Relaxed structures: BaMoO4

In BaMoO4, one Mo atom in 4 was replaced by Ag or Cd. All runs used one cell of 24 atoms, in which the atoms and the lattice relaxed.

Ag substituting for Mo in BaMoO4 (I41/a), 1 in 4, spin-polarized, relaxed in HSE06:
24
Lattice="-2.73 -2.8492 -6.4387 2.73 2.8492 -6.4387 5.5731 -5.8123 0" pbc="T T T"
O 1.533 -0.772 -10.659
O 4.665 -5.4 -10.203
Mo 2.758 -0.028 -9.638
Ba 5.545 -2.935 -9.453
O 2.558 -3.921 -9.296
O 3.479 -1.253 -8.608
O 2.037 1.196 -8.608
O -0.273 -4.447 -7.479
O 0.33 -1.309 -7.479
O 4.732 -4.405 -7.209
Ba -2.542 -2.923 -6.503
Ba 2.598 -2.832 -6.503
Mo 0.139 -5.795 -6.407
Mo 5.491 -5.773 -6.407
O 4.146 -0.688 -5.623
O 1.37 0.632 -5.623
O 4.289 -6.419 -5.309
O 1.341 -5.148 -5.309
O 1.254 -2.134 -4.22
O 3.695 -3.318 -3.764
Ba 2.758 -0.028 -3.357
Ag 5.545 -2.935 -3.245
O 5.802 -4.797 -2.857
O 3.627 -4.314 -0.77

Ag substituting for Mo in BaMoO4 (I41/a), 1 in 4, spin-polarized, relaxed in PBEsol:
24
Lattice="-2.7425 -2.776 -6.3588 2.7425 2.776 -6.3588 5.5397 -5.6066 0" pbc="T T T"
Mo 2.801 -2.842 -12.707
O 1.545 -0.781 -10.559
O 4.6 -5.274 -10.093
Mo 2.756 -0.014 -9.52
Ba 5.526 -2.817 -9.435
O 2.477 -3.767 -9.068
O 3.516 -1.23 -8.481
O 1.996 1.203 -8.481
O 0.467 -1.311 -7.393
O 4.751 -4.224 -7.211
Ba -2.617 -2.808 -6.376
Ba 2.644 -2.771 -6.376
Mo 5.509 -5.568 -6.348
O 4.133 -0.705 -5.496
O 1.379 0.677 -5.496
O 4.251 -6.211 -5.279
O 1.316 -4.974 -5.279
O 1.225 -2.023 -4.2
O 3.709 -3.136 -3.734
Ba 2.756 -0.014 -3.272
Ag 5.526 -2.817 -3.214
O 5.833 -4.643 -2.709
O 2.303 -1.492 -1.034
O 3.559 -4.186 -0.852

Ag substituting for Mo in BaMoO4 (I41/a), 1 in 4, spin-polarized, relaxed in r2SCAN:
24
Lattice="-2.6944 -2.8484 -6.4154 2.6944 2.8484 -6.4154 5.5239 -5.8331 0" pbc="T T T"
O 1.514 -0.798 -10.613
O 4.638 -5.447 -10.212
Mo 2.728 -0.034 -9.573
Ba 5.49 -2.951 -9.425
O 2.599 -3.911 -9.295
O 3.474 -1.252 -8.533
O 1.982 1.184 -8.533
O -0.254 -4.434 -7.464
O 0.321 -1.33 -7.464
O 4.666 -4.428 -7.193
Ba -2.503 -2.915 -6.462
Ba 2.57 -2.85 -6.462
Mo 0.152 -5.798 -6.386
Mo 5.439 -5.8 -6.386
O 4.083 -0.697 -5.592
O 1.374 0.629 -5.592
O 4.238 -6.463 -5.276
O 1.353 -5.135 -5.276
O 1.248 -2.119 -4.198
O 3.648 -3.302 -3.796
Ba 2.728 -0.034 -3.332
Ag 5.49 -2.951 -3.248
O 5.687 -4.838 -2.88
O 3.62 -4.322 -0.777

Cd substituting for Mo in BaMoO4 (I41/a), 1 in 4, spin-polarized, relaxed in HSE06:
24
Lattice="-2.8562 -2.8688 -6.5078 2.8562 2.8688 -6.5078 5.7268 -5.752 0" pbc="T T T"
O 4.537 -4.944 -10.862
O 1.559 -0.672 -10.721
Ba 5.723 -2.88 -9.681
Mo 2.86 -0.004 -9.737
O 3.52 -1.304 -8.752
O 2.2 1.297 -8.752
O 3.708 -7.41 -8.691
O 2.027 -4.087 -8.691
O 4.928 -4.402 -7.466
O 0.516 -1.255 -7.538
Mo 5.661 -5.694 -6.517
Ba -2.716 -2.967 -6.499
Ba 2.723 -2.778 -6.499
O 4.428 -0.712 -5.59
O 1.291 0.705 -5.59
O 4.433 -6.357 -5.456
O 1.302 -5.14 -5.456
O 4.053 -3.684 -4.355
O 1.305 -2.204 -4.214
Ba 2.86 -0.004 -3.357
Cd 5.723 -2.88 -3.259
O 3.662 -4.226 -0.958
O 2.348 -1.621 -1.03
Mo 2.93 -2.934 -0.009

Cd substituting for Mo in BaMoO4 (I41/a), 1 in 4, spin-polarized, relaxed in PBEsol:
24
Lattice="-2.7977 -2.8132 -6.3632 2.7977 2.8132 -6.3632 5.594 -5.6252 0" pbc="T T T"
O 4.183 -4.634 -10.77
O 1.485 -0.658 -10.503
Cd 2.797 -5.625 -9.542
Ba 5.594 -2.812 -9.495
Mo 2.797 0 -9.506
O 3.45 -1.317 -8.515
O 2.145 1.318 -8.515
O 3.856 -6.975 -8.308
O 1.738 -4.276 -8.308
O 4.792 -4.248 -7.352
O 0.557 -1.239 -7.411
Mo 5.517 -5.542 -6.388
Ba -2.7 -2.8 -6.351
Ba 2.7 -2.825 -6.351
O 4.293 -0.714 -5.479
O 1.302 0.715 -5.479
O 4.314 -6.246 -5.288
O 1.279 -5.005 -5.288
O 4.208 -3.804 -4.407
O 1.312 -2.155 -4.14
Ba 2.797 0 -3.26
O 3.599 -4.189 -0.989
O 2.24 -1.574 -1.048
Mo 2.875 -2.896 -0.024

Cd substituting for Mo in BaMoO4 (I41/a), 1 in 4, spin-polarized, relaxed in r2SCAN:
24
Lattice="-2.8332 -2.8619 -6.4886 2.8332 2.8619 -6.4886 5.6715 -5.7289 0" pbc="T T T"
O 4.432 -4.875 -10.875
O 1.526 -0.669 -10.687
Cd 2.837 -5.728 -9.719
Ba 5.67 -2.866 -9.654
Mo 2.834 -0.001 -9.692
O 3.498 -1.313 -8.7
O 2.171 1.31 -8.7
O 3.735 -7.32 -8.602
O 1.939 -4.136 -8.602
O 0.507 -1.254 -7.552
O 4.836 -4.369 -7.462
Mo 0.09 -5.787 -6.512
Mo 5.584 -5.668 -6.512
Ba -2.692 -2.944 -6.477
Ba 2.695 -2.783 -6.477
O 4.388 -0.71 -5.583
O 1.281 0.707 -5.583
O 4.372 -6.355 -5.426
O 1.302 -5.1 -5.426
O 4.075 -3.719 -4.386
O 1.31 -2.196 -4.198
Ba 2.834 -0.001 -3.355
O 2.329 -1.611 -1.063
O 3.671 -4.224 -0.974
